Relaxed structures: Ga2PAs

One point defect at a time was put into Ga2PAs: Ga-on-P antisite; Ga-on-As antisite; Li interstitial. The perfect cell has 28 atoms. Its lattice was held, and the atoms relaxed.

A neutral Ga-on-P antisite in Ga2PAs (R3m), 28-atom cell, relaxed in r2SCAN (VASP):
{"group": "R3", "cell": {"a": 10.399, "c": 19.261}, "sites": [["As", "3a", 0, 0, 0.3748], ["As", "9b", 0.0483, 0.2426, 0.0401], ["As", "9b", 0.1419, 0.7143, 0.3767], ["Ga", "3a", 0, 0, 0.0075], ["Ga", "3a", 0, 0, 0.5017], ["Ga", "3a", 0, 0, 0.868], ["Ga", "9b", 0.042, 0.2362, 0.1695], ["Ga", "9b", 0.0463, 0.2338, 0.6635], ["Ga", "9b", 0.1384, 0.717, 0.5064], ["Ga", "9b", 0.1419, 0.7108, 0.9956], ["P", "9b", 0.0434, 0.2328, 0.541], ["P", "9b", 0.1408, 0.707, 0.8733]]}

A neutral Ga-on-P antisite in Ga2PAs (R3m), 28-atom cell, relaxed in PBEsol+D3(BJ) (GPAW):
{"group": "R3", "cell": {"a": 10.359, "c": 19.188}, "sites": [["As", "3a", 0, 0, 0.3751], ["As", "9b", 0.048, 0.2408, 0.0407], ["As", "9b", 0.1414, 0.7139, 0.377], ["Ga", "3a", 0, 0, 0.0011], ["Ga", "3a", 0, 0, 0.5018], ["Ga", "3a", 0, 0, 0.8698], ["Ga", "9b", 0.0418, 0.2363, 0.1689], ["Ga", "9b", 0.0461, 0.2346, 0.6643], ["Ga", "9b", 0.1388, 0.717, 0.5058], ["Ga", "9b", 0.1425, 0.7123, 0.9959], ["P", "9b", 0.0435, 0.2334, 0.5414], ["P", "9b", 0.1409, 0.7072, 0.8733]]}

A neutral Li interstitial in Ga2PAs (R3m), 28-atom cell, relaxed in r2SCAN (VASP):
{"group": "R3", "cell": {"a": 10.399, "c": 19.261}, "sites": [["As", "3a", 0, 0, 0.0947], ["As", "9b", 0.0478, 0.2378, 0.7608], ["As", "9b", 0.1387, 0.7155, 0.093], ["Ga", "3a", 0, 0, 0.2221], ["Ga", "3a", 0, 0, 0.7174], ["Ga", "9b", 0.0473, 0.238, 0.888], ["Ga", "9b", 0.0484, 0.2412, 0.3815], ["Ga", "9b", 0.1395, 0.7153, 0.2228], ["Ga", "9b", 0.1489, 0.7189, 0.7146], ["Li", "3a", 0, 0, 0.4685], ["P", "3a", 0, 0, 0.5946], ["P", "9b", 0.0463, 0.2372, 0.26], ["P", "9b", 0.1436, 0.7137, 0.5931]]}

A neutral Li interstitial in Ga2PAs (R3m), 28-atom cell, relaxed in PBEsol (VASP):
{"group": "R3", "cell": {"a": 10.38, "c": 19.23}, "sites": [["As", "3a", 0, 0, 0.2376], ["As", "9b", 0.0474, 0.238, 0.9037], ["As", "9b", 0.1381, 0.7158, 0.2359], ["Ga", "3a", 0, 0, 0.365], ["Ga", "3a", 0, 0, 0.8607], ["Ga", "9b", 0.0473, 0.2383, 0.031], ["Ga", "9b", 0.0485, 0.2404, 0.5244], ["Ga", "9b", 0.1397, 0.7153, 0.3657], ["Ga", "9b", 0.1496, 0.7196, 0.857], ["Li", "3a", 0, 0, 0.6126], ["P", "3a", 0, 0, 0.7381], ["P", "9b", 0.0464, 0.2371, 0.4028], ["P", "9b", 0.1437, 0.7137, 0.7356]]}

A neutral Li interstitial in Ga2PAs (R3m), 28-atom cell, relaxed in PBEsol+D3(BJ) (GPAW):
{"group": "R3", "cell": {"a": 10.359, "c": 19.188}, "sites": [["As", "3a", 0, 0, 0.2378], ["As", "9b", 0.0474, 0.238, 0.9039], ["As", "9b", 0.138, 0.716, 0.2359], ["Ga", "3a", 0, 0, 0.3649], ["Ga", "3a", 0, 0, 0.861], ["Ga", "9b", 0.0474, 0.2384, 0.0308], ["Ga", "9b", 0.0486, 0.2403, 0.5247], ["Ga", "9b", 0.14, 0.7153, 0.3654], ["Ga", "9b", 0.1499, 0.7198, 0.8572], ["Li", "3a", 0, 0, 0.6124], ["P", "3a", 0, 0, 0.738], ["P", "9b", 0.0464, 0.2371, 0.4027], ["P", "9b", 0.1437, 0.7138, 0.7353]]}
